Relaxed structures: La2FeCoO6

A uniaxial stress strained La2FeCoO6 along [100]. Positive strain is tensile. Indices refer to the conventional cell of the ordered crystal (P-1). The atoms and the rest of the lattice relaxed, so that the only stress is the imposed one.

La2FeCoO6 (P-1), +1.5% uniaxial strain along [100], spin-polarized, relaxed in PBEsol (VASP):
{"group": "P-1", "cell": {"a": 5.387, "b": 5.397, "c": 5.403, "alpha": 90.99, "beta": 119.48, "gamma": 119.2}, "sites": [["Co", "1b", 0, 0, 0.5], ["Fe", "1c", 0, 0.5, 0], ["La", "2i", 0.4953, 0.7498, 0.7445], ["O", "2i", 0.0063, 0.2835, 0.2923], ["O", "2i", 0.0626, 0.2455, 0.8097], ["O", "2i", 0.4913, 0.2095, 0.7133]]}

La2FeCoO6 (P-1), +3% uniaxial strain along [100], spin-polarized, relaxed in PBEsol (VASP):
{"group": "P-1", "cell": {"a": 5.391, "b": 5.4, "c": 5.409, "alpha": 91.48, "beta": 119.86, "gamma": 118.25}, "sites": [["Co", "1b", 0, 0, 0.5], ["Fe", "1c", 0, 0.5, 0], ["La", "2i", 0.494, 0.7504, 0.7437], ["O", "2i", 0.0052, 0.2832, 0.2925], ["O", "2i", 0.062, 0.2456, 0.8098], ["O", "2i", 0.4908, 0.2095, 0.7123]]}

La2FeCoO6 (P-1), +4.5% uniaxial strain along [100], spin-polarized, relaxed in PBEsol (VASP):
{"group": "P-1", "cell": {"a": 5.388, "b": 5.396, "c": 5.404, "alpha": 62.69, "beta": 60.37, "gamma": 60.29}, "sites": [["Co", "1e", 0.5, 0.5, 0], ["Fe", "1b", 0, 0, 0.5], ["La", "2i", 0.2572, 0.2501, 0.7511], ["O", "2i", 0.19, 0.7489, 0.2453], ["O", "2i", 0.2884, 0.2213, 0.2094], ["O", "2i", 0.2931, 0.7115, 0.7168]]}

La2FeCoO6 (P-1), +4.5% uniaxial strain along [100], other dimensions held, spin-polarized, relaxed in PBEsol (VASP):
{"group": "P-1", "cell": {"a": 5.444, "b": 5.457, "c": 5.459, "alpha": 91.77, "beta": 119.85, "gamma": 117.95}, "sites": [["Co", "1b", 0, 0, 0.5], ["Fe", "1c", 0, 0.5, 0], ["La", "2i", 0.4922, 0.7508, 0.742], ["O", "2i", 0.0056, 0.2856, 0.2957], ["O", "2i", 0.0658, 0.2458, 0.8138], ["O", "2i", 0.4901, 0.2061, 0.7094]]}
